Tetragonal HoSb2O4Cl from first principles

This crystal was modelled from HoBi2O4Cl (P4/mmm) by replacing Bi by Sb.

Method
Structure relaxed by PBEsol in our DFT code. Relaxed separately: the hybrid HSE06 (our DFT code) and the machine-learned potential SevenNet-0.

Computing times, on virtual CPUs of a shared AMD EPYC server
Method | k-points | One run
PBEsol (our DFT code) | 10×10×4 | 2.3 min on 1 CPU
r2SCAN (VASP) | 10×10×4 | not given
HSE06 (our DFT code) | 10×10×4 | 4.2 min on 16 CPUs
SevenNet-0 | n/a | under 1 s on 1 CPU
One run is the wall time to compute the 8-atom cell from scratch, at fixed geometry with those k-points, plus any analysis of its bands, orbitals and charges, which differs between methods.

Spin-orbit coupling is left out of the properties listed below, though the crystal holds Sb. PBEsol: Without U the 4f levels lie too near the Fermi level. HSE06: An open 4f shell can settle in one of several states, which need not be the lowest. Bulk HoSb2O4Cl was computed with parallel spins. At its relaxed geometry under PBEsol, the lower of two antiparallel starts ends within 15 meV per magnetic atom, so the true order is left open.

Structure
The crystal is tetragonal, P4/mmm (No. 123), with a = 3.755 Å, c = 8.626 Å. Its sites are O 4i (0, 1/2, 0.161); Cl 1b (0, 0, 1/2); Ho 1a (0, 0, 0); Sb 2h (1/2, 1/2, 0.284). Ho has 8 O at 2.34 Å; Sb has 4 Cl at 3.25 and 4 O at 2.15 Å.

Stability
At 0 K, SevenNet-0 finds no imaginary vibration in a supercell of 32 atoms.

Properties
Property | PBEsol | HSE06 | SevenNet-0
Band gap (eV) | 0.43 | 1.71 | n/a
Formation energy (eV/atom) | −2.044 | n/a | −2.107
Spin moment per atom (μB) | 0.50 | 0.50 | n/a
Volume per atom (Å³) | 15.20 | 15.54 | 15.93
Bulk modulus (GPa) | n/a | n/a | 72
Harmonic-mean electron mass (m_e) | 0.265 | 0.282 | n/a

In PBEsol the valence edge is mainly Ho f; the conduction edge is mainly Sb p.

Experiment
A sample of this composition has been made, with a cell that fits P4212 (quoted by Locke et al., 2022).